Relaxed structures: Ge2SiN4

In Ge2SiN4, every Si atom was replaced by Sn or Hf. Each began in the structure of Ge2SiN4, and the atoms and the lattice relaxed within its symmetry.

Ge2HfN4 (P21/m), unstable to distortion according to a learned potential, relaxed in PBEsol (VASP):
{"group": "P2_1/m", "cell": {"a": 8.035, "b": 3.183, "c": 8.216, "beta": 115.06}, "sites": [["Ge", "2e", 0.2536, 0.75, 0.8458], ["Ge", "2e", 0.3876, 0.25, 0.2253], ["Hf", "2e", 0.1522, 0.75, 0.4346], ["N", "2e", 0.0168, 0.75, 0.6567], ["N", "2e", 0.2908, 0.25, 0.9749], ["N", "2e", 0.3079, 0.75, 0.29], ["N", "2e", 0.3621, 0.75, 0.6898]]}
